Relaxed structures: Zn4InGaO7

In Zn4InGaO7, every In atom was replaced by Al or Sc. Each began in the structure of Zn4InGaO7, and the atoms and the lattice relaxed within its symmetry.

Zn4InGaO7 (P63/mmc), relaxed in PBEsol (VASP):
{"group": "P6_3/mmc", "cell": {"a": 3.284, "c": 32.899}, "sites": [["Ga", "2c", "1/3", "2/3", 0.25], ["In", "2a", 0, 0, 0], ["O", "2b", 0, 0, 0.25], ["O", "4e", 0, 0, 0.1114], ["O", "4f", "1/3", "2/3", 0.0332], ["O", "4f", "1/3", "2/3", 0.1899], ["Zn", "4e", 0, 0, 0.1713], ["Zn", "4f", "1/3", "2/3", 0.0927]]}

Zn4InGaO7 (P63/mmc), relaxed in r2SCAN (VASP):
{"group": "P6_3/mmc", "cell": {"a": 3.287, "c": 32.899}, "sites": [["Ga", "2c", "1/3", "2/3", 0.25], ["In", "2a", 0, 0, 0], ["O", "2b", 0, 0, 0.25], ["O", "4e", 0, 0, 0.1114], ["O", "4f", "1/3", "2/3", 0.0331], ["O", "4f", "1/3", "2/3", 0.19], ["Zn", "4e", 0, 0, 0.1713], ["Zn", "4f", "1/3", "2/3", 0.0927]]}

Zn4AlGaO7 (P63/mmc), relaxed in PBEsol (VASP):
{"group": "P6_3/mmc", "cell": {"a": 3.167, "c": 32.974}, "sites": [["Al", "2a", 0, 0, 0], ["Ga", "2c", "1/3", "2/3", 0.25], ["O", "2b", 0, 0, 0.25], ["O", "4e", 0, 0, 0.1081], ["O", "4f", "1/3", "2/3", 0.0271], ["O", "4f", "1/3", "2/3", 0.189], ["Zn", "4e", 0, 0, 0.1678], ["Zn", "4f", "1/3", "2/3", 0.0869]]}

Zn4ScGaO7 (P63/mmc), relaxed in r2SCAN (VASP):
{"group": "P6_3/mmc", "cell": {"a": 3.261, "c": 32.822}, "sites": [["Ga", "2c", "1/3", "2/3", 0.25], ["O", "2b", 0, 0, 0.25], ["O", "4e", 0, 0, 0.1102], ["O", "4f", "1/3", "2/3", 0.0312], ["O", "4f", "1/3", "2/3", 0.1896], ["Sc", "2a", 0, 0, 0], ["Zn", "4e", 0, 0, 0.1703], ["Zn", "4f", "1/3", "2/3", 0.0909]]}
